Relaxed structures: Cu3Mn

Biaxial strain was applied to Cu3Mn in the (001) plane. Positive strain is tensile. Indices refer to the conventional cell of the ordered crystal (Pmmm). On the cubic axes of the simpler crystal in which Cu and Mn aren't told apart, (001) is of the type {110}. The atoms and the rest of the lattice relaxed, so that the only stress is the imposed one.

Cu3Mn (Pmmm), spin-polarized, relaxed in PBEsol (VASP):
{"group": "Pmmm", "cell": {"a": 2.505, "b": 3.675, "c": 5.114}, "sites": [["Cu", "1h", 0.5, 0.5, 0.5], ["Cu", "2q", 0, 0, 0.2539], ["Mn", "1f", 0.5, 0.5, 0]]}

Cu3Mn (Pmmm), -3% biaxial strain in the (001) plane, spin-polarized, relaxed in PBEsol (VASP):
{"group": "Pmmm", "cell": {"a": 2.43, "b": 3.565, "c": 5.258}, "sites": [["Cu", "1h", 0.5, 0.5, 0.5], ["Cu", "2q", 0, 0, 0.2546], ["Mn", "1f", 0.5, 0.5, 0]]}

Cu3Mn (Pmmm), -1.5% biaxial strain in the (001) plane, spin-polarized, relaxed in PBEsol (VASP):
{"group": "Pmmm", "cell": {"a": 2.468, "b": 3.62, "c": 5.177}, "sites": [["Cu", "1h", 0.5, 0.5, 0.5], ["Cu", "2q", 0, 0, 0.2542], ["Mn", "1f", 0.5, 0.5, 0]]}

Cu3Mn (Pmmm), +1.5% biaxial strain in the (001) plane, spin-polarized, relaxed in PBEsol (VASP):
{"group": "Pmmm", "cell": {"a": 2.543, "b": 3.731, "c": 5.063}, "sites": [["Cu", "1h", 0.5, 0.5, 0.5], ["Cu", "2q", 0, 0, 0.2536], ["Mn", "1f", 0.5, 0.5, 0]]}

Cu3Mn (Pmmm), +3% biaxial strain in the (001) plane, spin-polarized, relaxed in PBEsol (VASP):
{"group": "Pmmm", "cell": {"a": 2.58, "b": 3.786, "c": 5.018}, "sites": [["Cu", "1h", 0.5, 0.5, 0.5], ["Cu", "2q", 0, 0, 0.2534], ["Mn", "1f", 0.5, 0.5, 0]]}

Cu3Mn (Pmmm), +3% biaxial strain in the (001) plane, other dimensions held, spin-polarized, relaxed in PBEsol (VASP):
{"group": "Pmmm", "cell": {"a": 2.58, "b": 3.786, "c": 5.114}, "sites": [["Cu", "1h", 0.5, 0.5, 0.5], ["Cu", "2q", 0, 0, 0.2539], ["Mn", "1f", 0.5, 0.5, 0]]}
